Relaxed structures: Sn2PtS6

In Sn2PtS6, every S atom was replaced by Se or Te. Each began in the structure of Sn2PtS6, and the atoms and the lattice relaxed within its symmetry.

Sn2PtS6 (P-3m1), relaxed in BEEF-vdW (VASP):
{"group": "P-3m1", "cell": {"a": 3.668, "c": 18.592}, "sites": [["Pt", "1a", 0, 0, 0], ["S", "2d", "1/3", "2/3", 0.0645], ["S", "2d", "1/3", "2/3", 0.4068], ["S", "2d", "1/3", "2/3", 0.754], ["Sn", "2c", 0, 0, 0.3264]]}

Sn2PtS6 (P-3m1), relaxed in vdW-DF-C09 (SIESTA) (doubtful: it relaxed to a cell whose proportions differ from the given one's by over 8%):
{"group": "P-3m1", "cell": {"a": 3.653, "c": 15.97}, "sites": [["Pt", "1a", 0, 0, 0], ["S", "2d", "1/3", "2/3", 0.0744], ["S", "2d", "1/3", "2/3", 0.4165], ["S", "2d", "1/3", "2/3", 0.7732], ["Sn", "2c", 0, 0, 0.3217]]}

Sn2PtSe6 (P-3m1), relaxed in rev-vdW-DF2 (VASP) (doubtful: two programs disagree under rev-vdW-DF2):
{"group": "P-3m1", "cell": {"a": 3.84, "c": 17.066}, "sites": [["Pt", "1a", 0, 0, 0], ["Se", "2d", "1/3", "2/3", 0.0738], ["Se", "2d", "1/3", "2/3", 0.4153], ["Se", "2d", "1/3", "2/3", 0.7739], ["Sn", "2c", 0, 0, 0.321]]}

Sn2PtSe6 (P-3m1), relaxed in BEEF-vdW (VASP):
{"group": "P-3m1", "cell": {"a": 3.855, "c": 19.393}, "sites": [["Pt", "1a", 0, 0, 0], ["Se", "2d", "1/3", "2/3", 0.0661], ["Se", "2d", "1/3", "2/3", 0.4076], ["Se", "2d", "1/3", "2/3", 0.7591], ["Sn", "2c", 0, 0, 0.3243]]}

Sn2PtSe6 (P-3m1), relaxed in vdW-DF-C09 (SIESTA) (doubtful: it relaxed to a cell whose proportions differ from the given one's by over 8%):
{"group": "P-3m1", "cell": {"a": 3.84, "c": 16.665}, "sites": [["Pt", "1a", 0, 0, 0], ["Se", "2d", "1/3", "2/3", 0.076], ["Se", "2d", "1/3", "2/3", 0.4193], ["Se", "2d", "1/3", "2/3", 0.7756], ["Sn", "2c", 0, 0, 0.3222]]}

Sn2PtTe6 (P-3m1), relaxed in BEEF-vdW (VASP):
{"group": "P-3m1", "cell": {"a": 4.2, "c": 18.514}, "sites": [["Pt", "1a", 0, 0, 0], ["Sn", "2c", 0, 0, 0.3174], ["Te", "2d", "1/3", "2/3", 0.0713], ["Te", "2d", "1/3", "2/3", 0.4131], ["Te", "2d", "1/3", "2/3", 0.7812]]}

Sn2PtTe6 (P-3m1), relaxed in vdW-DF-C09 (SIESTA):
{"group": "P-3m1", "cell": {"a": 4.153, "c": 17.307}, "sites": [["Pt", "1a", 0, 0, 0], ["Sn", "2c", 0, 0, 0.3235], ["Te", "2d", "1/3", "2/3", 0.0769], ["Te", "2d", "1/3", "2/3", 0.4281], ["Te", "2d", "1/3", "2/3", 0.7831]]}

Sn2PtSe6 (P-3m1), held on the lattice of Sn2PtS6, relaxed in r2SCAN+rVV10 (VASP):
{"group": "P-3m1", "cell": {"a": 3.621, "c": 17.095}, "sites": [["Pt", "1a", 0, 0, 0], ["Se", "2d", "1/3", "2/3", 0.0783], ["Se", "2d", "1/3", "2/3", 0.4205], ["Se", "2d", "1/3", "2/3", 0.7699], ["Sn", "2c", 0, 0, 0.3254]]}

Sn2PtSe6 (P-3m1), held on the lattice of Sn2PtS6, relaxed in rev-vdW-DF2 (VASP):
{"group": "P-3m1", "cell": {"a": 3.647, "c": 16.722}, "sites": [["Pt", "1a", 0, 0, 0], ["Se", "2d", "1/3", "2/3", 0.0802], ["Se", "2d", "1/3", "2/3", 0.4232], ["Se", "2d", "1/3", "2/3", 0.7746], ["Sn", "2c", 0, 0, 0.3245]]}

Sn2PtSe6 (P-3m1), held on the lattice of Sn2PtS6, relaxed in BEEF-vdW (VASP):
{"group": "P-3m1", "cell": {"a": 3.668, "c": 18.583}, "sites": [["Pt", "1a", 0, 0, 0], ["Se", "2d", "1/3", "2/3", 0.0739], ["Se", "2d", "1/3", "2/3", 0.4158], ["Se", "2d", "1/3", "2/3", 0.7636], ["Sn", "2c", 0, 0, 0.3262]]}

Sn2PtSe6 (P-3m1), held on the lattice of Sn2PtS6, relaxed in vdW-DF-C09 (SIESTA):
{"group": "P-3m1", "cell": {"a": 3.653, "c": 15.975}, "sites": [["Pt", "1a", 0, 0, 0], ["Se", "2d", "1/3", "2/3", 0.083], ["Se", "2d", "1/3", "2/3", 0.4275], ["Se", "2d", "1/3", "2/3", 0.7788], ["Sn", "2c", 0, 0, 0.3245]]}
